Relaxed structures: DyAgSb2

Films of DyAgSb2 with (100) faces were cut to different thicknesses. Each has the bulk's composition, and bare surfaces. The in-plane lattice was held at the bulk's, and all atoms relaxed.

The (100) surface of DyAgSb2 (P4/nmm), 4.3 Å film, spin-polarized, relaxed in PBEsol:
8
Lattice="4.3046 0 0 0 10.1207 0 0 0 15.1523" pbc="T T F"
Sb 0 0.541 5.572
Sb 2.152 5.566 6.716
Ag 2.152 9.419 6.787
Dy 2.152 2.433 6.875
Dy 0 7.687 8.277
Ag 0 0.702 8.366
Sb 0 4.554 8.436
Sb 2.152 9.58 9.58
